Relaxed structures: NiCuAl2

Films of NiCuAl2 with (110) faces were cut to different thicknesses. Each has the bulk's composition, and bare surfaces. The in-plane lattice was held at the bulk's, and all atoms relaxed.

NiCuAl2 (Fm-3m), relaxed in r2SCAN:
{"group": "Fm-3m", "cell": {"a": 5.81}, "sites": [["Al", "8c", 0.25, 0.25, 0.25], ["Cu", "4b", 0, 0, 0.5], ["Ni", "4a", 0, 0, 0]]}

The (110) surface of NiCuAl2 (Fm-3m), 4.1 Å film, relaxed in r2SCAN:
8
Lattice="4.108 0 0 0 5.8096 0 0 0 15.0526" pbc="T T F"
Cu 2.054 0 6.485
Al 0 1.497 6.474
Al 0 4.312 6.474
Ni 2.054 2.905 6.628
Ni 0 0 8.425
Al 2.054 1.408 8.579
Cu 0 2.905 8.568
Al 2.054 4.402 8.579

The (110) surface of NiCuAl2 (Fm-3m), 4.1 Å film, relaxed in PBEsol:
8
Lattice="4.1051 0 0 0 5.8056 0 0 0 15.0526" pbc="T T F"
Cu 2.053 0 6.498
Al 0 1.496 6.457
Al 0 4.31 6.457
Ni 2.053 2.903 6.641
Ni 0 0 8.412
Al 2.053 1.407 8.595
Cu 0 2.903 8.555
Al 2.053 4.399 8.595

The (110) surface of NiCuAl2 (Fm-3m), 6.2 Å film, relaxed in r2SCAN:
12
Lattice="4.108 0 0 0 5.8096 0 0 0 17.1052" pbc="T T F"
Al 0 1.48 6.422
Al 0 4.33 6.422
Cu 2.054 0 6.489
Ni 2.054 2.905 6.628
Ni 0 0 8.553
Al 2.054 1.424 8.553
Cu 0 2.905 8.553
Al 2.054 4.385 8.553
Ni 2.054 2.905 10.477
Cu 2.054 0 10.617
Al 0 1.48 10.684
Al 0 4.33 10.684

The (110) surface of NiCuAl2 (Fm-3m), 6.2 Å film, relaxed in PBEsol:
12
Lattice="4.1051 0 0 0 5.8056 0 0 0 17.1052" pbc="T T F"
Al 0 1.478 6.415
Al 0 4.328 6.415
Cu 2.053 0 6.49
Ni 2.053 2.903 6.633
Ni 0 0 8.553
Al 2.053 1.422 8.553
Cu 0 2.903 8.553
Al 2.053 4.384 8.553
Ni 2.053 2.903 10.472
Cu 2.053 0 10.616
Al 0 1.478 10.69
Al 0 4.328 10.69

The (110) surface of NiCuAl2 (Fm-3m), 8.2 Å film, relaxed in r2SCAN:
16
Lattice="4.108 0 0 0 5.8096 0 0 0 19.1578" pbc="T T F"
Al 0 1.484 6.421
Al 0 4.326 6.421
Cu 2.054 0 6.499
Ni 2.054 2.905 6.621
Al 2.054 1.438 8.54
Cu 0 2.905 8.549
Al 2.054 4.372 8.54
Ni 0 0 8.557
Cu 2.054 0 10.609
Al 0 1.467 10.618
Ni 2.054 2.905 10.6
Al 0 4.343 10.618
Ni 0 0 12.537
Al 2.054 1.421 12.737
Cu 0 2.905 12.659
Al 2.054 4.389 12.737

The (110) surface of NiCuAl2 (Fm-3m), 8.2 Å film, relaxed in PBEsol:
16
Lattice="4.1051 0 0 0 5.8056 0 0 0 19.1578" pbc="T T F"
Al 0 1.481 6.406
Al 0 4.325 6.406
Cu 2.053 0 6.506
Ni 2.053 2.903 6.631
Ni 0 0 8.549
Al 2.053 1.435 8.548
Cu 0 2.903 8.533
Al 2.053 4.37 8.548
Cu 2.053 0 10.625
Al 0 1.467 10.61
Ni 2.053 2.903 10.609
Al 0 4.338 10.61
Ni 0 0 12.527
Cu 0 2.903 12.652
Al 2.053 1.422 12.752
Al 2.053 4.384 12.752

The (110) surface of NiCuAl2 (Fm-3m), 10.3 Å film, relaxed in r2SCAN:
20
Lattice="4.108 0 0 0 5.8096 0 0 0 21.2104" pbc="T T F"
Al 0 1.478 6.424
Al 0 4.332 6.424
Cu 2.054 0 6.481
Ni 2.054 2.905 6.622
Al 2.054 1.434 8.534
Al 2.054 4.375 8.534
Ni 0 0 8.586
Cu 0 2.905 8.554
Cu 2.054 0 10.605
Al 0 1.456 10.605
Ni 2.054 2.905 10.605
Al 0 4.354 10.605
Ni 0 0 12.625
Al 2.054 1.434 12.676
Cu 0 2.905 12.656
Al 2.054 4.375 12.676
Ni 2.054 2.905 14.588
Cu 2.054 0 14.729
Al 0 1.478 14.787
Al 0 4.332 14.787

The (110) surface of NiCuAl2 (Fm-3m), 10.3 Å film, relaxed in PBEsol:
20
Lattice="4.1051 0 0 0 5.8056 0 0 0 21.2104" pbc="T T F"
Al 0 1.475 6.413
Al 0 4.331 6.413
Cu 2.053 0 6.482
Ni 2.053 2.903 6.629
Al 2.053 1.432 8.536
Cu 0 2.903 8.547
Al 2.053 4.374 8.536
Ni 0 0 8.59
Cu 2.053 0 10.605
Al 0 1.458 10.605
Ni 2.053 2.903 10.605
Al 0 4.347 10.605
Ni 0 0 12.62
Al 2.053 1.432 12.674
Cu 0 2.903 12.664
Al 2.053 4.374 12.674
Ni 2.053 2.903 14.581
Cu 2.053 0 14.728
Al 0 1.475 14.798
Al 0 4.331 14.798
